Relaxed structures: SnSSe

In SnSSe, one Se atom in 8 was replaced by P, Te or I. All runs used one cell of 24 atoms, in which the atoms and the lattice relaxed.

SnSSe (P2/m), relaxed in r2SCAN+D3(BJ):
{"group": "P2/m", "cell": {"a": 6.118, "b": 3.744, "c": 6.471, "beta": 90.75}, "sites": [["S", "2n", 0.2344, 0.5, 0.17], ["Se", "2m", 0.262, 0, 0.6697], ["Sn", "1a", 0, 0, 0], ["Sn", "1f", 0, 0.5, 0.5]]}

P substituting for Se in SnSSe (P2/m), 1 in 8, spin-polarized, relaxed in r2SCAN+D3(BJ):
24
Lattice="-5.9351 0 -6.4805 5.9761 0 -6.5253 -5.9556 -7.527 0.0224" pbc="T T T"
S -4.465 -5.659 -11.887
Se -1.57 -3.726 -10.862
Se -1.547 0 -10.844
Sn 0.042 -1.877 -9.765
Sn -5.913 -5.65 -9.742
Se -4.349 -3.747 -8.655
Se 1.633 0 -8.668
S -7.359 -5.633 -7.601
S -1.403 -1.894 -7.623
S -1.411 -5.632 -7.55
Sn -5.925 -3.768 -6.475
Sn 0.03 -3.759 -6.498
Sn -5.924 0 -6.477
Sn -0.027 0 -6.513
S -4.531 -5.64 -5.393
S -4.486 -1.868 -5.384
S 1.424 -1.887 -5.416
Se -1.59 -3.801 -4.36
P -1.412 0 -4.322
Sn -6.006 -5.625 -3.214
Sn -0.05 -1.902 -3.237
Se -4.37 -3.78 -2.152
Se 1.577 0 -2.16
S -1.431 -1.895 -1.047

P substituting for Se in SnSSe (P2/m), 1 in 8, spin-polarized, relaxed in PBE+D3(BJ):
24
Lattice="-5.6486 0 -6.5398 5.6346 0 -6.5365 -5.6416 -7.563 -0.0017" pbc="T T T"
S -4.155 -5.684 -11.986
Se -1.615 -3.724 -10.927
Se -1.565 0 -10.9
Sn -5.6 -5.675 -9.819
Sn 0.042 -1.888 -9.817
Se -4.069 -3.729 -8.745
Se 1.631 0 -8.698
S -7.073 -5.656 -7.673
S -1.431 -1.907 -7.672
S -1.452 -5.663 -7.57
Sn -5.618 -3.789 -6.539
Sn 0.023 -3.774 -6.537
Sn -5.609 0 -6.542
Sn -0.102 0 -6.488
S -4.236 -5.684 -5.437
S -4.148 -1.879 -5.447
S 1.405 -1.879 -5.435
Se -1.608 -3.839 -4.389
P -1.602 0 -4.336
Sn -5.762 -5.712 -3.278
Sn -0.121 -1.851 -3.276
Se -4.062 -3.834 -2.207
Se 1.587 0 -2.183
S -1.445 -1.9 -1.032

Te substituting for Se in SnSSe (P2/m), 1 in 8, relaxed in r2SCAN+D3(BJ):
24
Lattice="-6.1199 0 -6.4415 6.2429 0 -6.5558 -6.1814 -7.5276 0.0571" pbc="T T T"
S -4.627 -5.636 -11.851
Se -1.487 -3.742 -10.84
Se -1.476 0 -10.843
Sn 0.107 -1.885 -9.759
Sn -6.074 -5.643 -9.702
Se -4.481 -3.771 -8.591
Se 1.688 0 -8.637
S -7.531 -5.629 -7.576
S -1.346 -5.629 -7.574
S -1.35 -1.899 -7.633
Sn 0.066 -3.75 -6.494
Sn 0.056 0 -6.52
Sn -6.115 -3.777 -6.437
Sn -6.113 0 -6.446
S -4.689 -1.891 -5.352
S 1.483 -1.878 -5.397
S -4.699 -5.65 -5.34
Se -1.549 -3.786 -4.341
Te -1.79 0 -4.34
Sn -6.136 -5.619 -3.173
Sn 0.046 -1.908 -3.23
Se 1.628 0 -2.152
Se -4.542 -3.757 -2.092
S -1.408 -1.898 -1.076

Te substituting for Se in SnSSe (P2/m), 1 in 8, relaxed in PBE+D3(BJ):
24
Lattice="-5.9215 0 -6.4685 6.0261 0 -6.5695 -5.9738 -7.5529 0.0505" pbc="T T T"
S -4.419 -5.651 -11.903
Se -1.522 -3.753 -10.872
Se -1.505 0 -10.874
Sn 0.096 -1.892 -9.79
Sn -5.878 -5.66 -9.74
Se 1.697 0 -8.658
Se -4.267 -3.785 -8.625
S -1.379 -1.906 -7.656
S -1.375 -5.65 -7.595
S -7.353 -5.647 -7.605
Sn -5.922 -3.794 -6.465
Sn 0.052 -3.759 -6.515
Sn 0.046 0 -6.537
S -4.482 -5.668 -5.366
S -4.471 -1.901 -5.384
S 1.492 -1.885 -5.416
Se -1.575 -3.799 -4.353
Te -1.813 0 -4.351
Sn -5.931 -5.638 -3.189
Sn 0.043 -1.915 -3.24
Se 1.646 0 -2.159
Se -4.319 -3.768 -2.106
S -1.428 -1.903 -1.076
Sn 0.006 0 -0.008

I substituting for Se in SnSSe (P2/m), 1 in 8, relaxed in r2SCAN+D3(BJ):
24
Lattice="-6.1877 0 -6.4358 6.4003 0 -6.6282 -6.294 -7.5074 0.0962" pbc="T T T"
S -4.676 -5.613 -11.892
Se -1.431 -3.75 -10.911
Se -1.43 0 -10.917
Sn 0.17 -1.873 -9.823
Sn -6.124 -5.634 -9.727
Se 1.804 0 -8.719
Se -4.497 -3.805 -8.537
S -7.584 -5.655 -7.55
S -1.312 -5.612 -7.623
S -1.29 -1.853 -7.646
Sn 0.198 0 -6.647
Sn 6.378 0 -6.625
Sn 0.088 -3.738 -6.521
Sn -6.206 -3.77 -6.425
S -4.782 -1.895 -5.36
S 1.495 -1.842 -5.422
S -4.799 -5.665 -5.326
Se -1.537 -3.758 -4.379
I -1.838 0 -4.417
Sn 0.132 -1.973 -3.193
Sn -6.162 -5.534 -3.097
Se 1.626 0 -2.146
Se -4.604 -3.702 -2.005
S -1.418 -1.896 -1.091

I substituting for Se in SnSSe (P2/m), 1 in 8, relaxed in PBE+D3(BJ):
24
Lattice="-5.9939 0 -6.4777 6.1545 0 -6.6278 -6.0742 -7.5233 0.075" pbc="T T T"
S -4.498 -5.618 -11.955
Se -1.503 0 -10.953
Se -1.499 -3.768 -10.932
Sn 0.117 -1.878 -9.854
Sn -5.957 -5.645 -9.779
Se 1.775 0 -8.755
Se -4.291 -3.831 -8.583
S -1.358 -5.632 -7.656
S -1.35 -1.856 -7.665
S -7.424 -5.667 -7.59
Sn 0.172 0 -6.661
Sn 6.13 0 -6.627
Sn -6.024 -3.78 -6.468
Sn 0.05 -3.743 -6.543
S -4.571 -5.669 -5.371
S -4.578 -1.905 -5.402
S 1.503 -1.855 -5.446
Se -1.579 -3.756 -4.38
I -1.837 0 -4.428
Sn 0.143 -1.981 -3.204
Sn -5.932 -5.543 -3.129
Se 1.654 0 -2.15
Se -4.371 -3.692 -2.031
S -1.439 -1.891 -1.103
